Relaxed structures: ScInN2

One point defect at a time was put into strained ScInN2: N vacancy; In-on-Sc antisite; Li interstitial. The perfect cell has 28 atoms. Its lattice was held, and the atoms relaxed.

A neutral N vacancy in ScInN2 (R-3m), under +1.6% of biaxial strain in the (0001) plane ({111} on the underlying cubic axes), 28-atom cell, relaxed in PBEsol:
{"group": "R3", "cell": {"a": 8.732, "c": 15.411}, "sites": [["In", "3a", 0, 0, 0.5735], ["In", "9b", 0.05, 0.2386, 0.2382], ["In", "9b", 0.1492, 0.7129, 0.5676], ["N", "3a", 0, 0, 0.3251], ["N", "9b", 0.0446, 0.2353, 0.4838], ["N", "9b", 0.0481, 0.2389, 0.9952], ["N", "9b", 0.1434, 0.712, 0.3282], ["N", "9b", 0.1439, 0.7139, 0.8174], ["Sc", "3a", 0, 0, 0.073], ["Sc", "9b", 0.0508, 0.254, 0.7352], ["Sc", "9b", 0.1399, 0.71, 0.0715]]}

A neutral In-on-Sc antisite in ScInN2 (R-3m), under +1.6% of biaxial strain in the (0001) plane ({111} on the underlying cubic axes), 28-atom cell, relaxed in PBEsol:
{"group": "R-3", "cell": {"a": 8.732, "c": 15.411}, "sites": [["In", "3a", 0, 0, 0], ["In", "3b", 0, 0, 0.5], ["In", "18f", 0.0494, 0.2384, 0.6667], ["N", "6c", 0, 0, 0.2445], ["N", "18f", 0.0471, 0.2373, 0.9115], ["N", "18f", 0.0479, 0.2411, 0.4183], ["Sc", "18f", 0.0467, 0.2364, 0.1667]]}

A neutral Li interstitial in ScInN2 (R-3m), under +1.6% of biaxial strain in the (0001) plane ({111} on the underlying cubic axes), 28-atom cell, relaxed in PBEsol:
{"group": "R3", "cell": {"a": 8.732, "c": 15.411}, "sites": [["In", "3a", 0, 0, 0.7381], ["In", "9b", 0.0493, 0.2369, 0.3888], ["In", "9b", 0.1459, 0.7193, 0.7185], ["Li", "3a", 0, 0, 0.5934], ["N", "3a", 0, 0, 0.4716], ["N", "3a", 0, 0, 0.9669], ["N", "9b", 0.0437, 0.23, 0.6333], ["N", "9b", 0.0466, 0.2361, 0.1404], ["N", "9b", 0.1399, 0.7105, 0.4768], ["N", "9b", 0.1464, 0.7181, 0.9667], ["Sc", "3a", 0, 0, 0.2197], ["Sc", "9b", 0.0408, 0.2406, 0.8911], ["Sc", "9b", 0.1195, 0.7221, 0.2165]]}
